AuAg2Zn (I-4m2)

This crystal was modelled from AuCu2Zn (I-4m2) by replacing Cu by Ag.

Structure relaxed by r2SCAN in our DFT code. Relaxed separately: the hybrid HSE06 (our DFT code).

Computing times, on virtual CPUs of a shared AMD EPYC server
Method | k-points | One run
r2SCAN (our DFT code) | 13×13×13 | 84 s on 1 CPU
TM (VASP) | 13×13×13 | not given
LAK (VASP) | 13×13×13 | not given
HSE06 (our DFT code) | 11×11×11 | 63 s on 8 CPUs
HSEsol (our DFT code) | 11×11×11 | 61 s on 8 CPUs
One run is the wall time to compute the 4-atom cell from scratch, at fixed geometry with those k-points, plus any analysis of its bands, orbitals and charges, which differs between methods.

The plasma energy is the unscreened one, from the bands' slopes on the Fermi surface, which was sampled on a fine grid of its own, and not on the k-mesh. It is not the plasmon's energy, which is shifted by transitions between bands. Among metals that have been measured, Drude fits to optical data mostly come within 10% of such values for simple and noble metals. They are up to about 40% lower for transition metals and their compounds, and lower still for strongly correlated ones. The mean over directions is a root mean square. Spin-orbit coupling can matter with Au: in tests on metals with 5d elements, it lowered the plasma energy by 5% typically and 17% at most. The resistivity is only the part that phonons cause in a perfect, ordered crystal, by the Boltzmann equation with harmonic phonons and no thermal expansion. In tests, half of 74 compounds measured 1.1 to 2 times r2SCAN's value, or 1.2 to 2.1 times PBEsol's, in part from their defects. A quarter measured more, carbides often several times as much, and a few about a third less than was computed. Spin-orbit coupling is left out, and can matter with Au: in tests with Ta, W, Re, Ir and Pt, leaving it out put the resistivity 4 to 36% low. The mean over directions is the inverse of the mean conductivity, and is near a polycrystal's value. HSE06 tends to make a metal's bands too wide and its moments too large, so a GGA is often nearer to measurement.

Tetragonal, I-4m2 (No. 119), with a = 4.091 Å, c = 7.896 Å
Ag 2a (0, 0, 0), 2d (1/2, 0, 1/4)
Zn 2c (0, 1/2, 1/4)
Au 2b (0, 0, 1/2)

Property | Method and value
Formation energy (eV/atom) | r2SCAN gives −0.088, HSE06 gives −0.107
Volume per atom (Å³) | r2SCAN gives 16.52, HSE06 gives 16.83
Resistivity from phonons at 300 K (mean over directions), in μΩ cm | r2SCAN gives 6.01
Drude plasma energy (mean over directions), in eV | r2SCAN gives 8.93

It has no band gap in r2SCAN. It has none in HSE06 or HSEsol either. LAK in the program VASP disagrees on the volume per atom, giving 18.13 Å³.

At 0 K, r2SCAN finds no imaginary vibration in a supercell of 500 atoms, though the machine-learned potential PET-OMat-S finds almost no stiffness against one strain.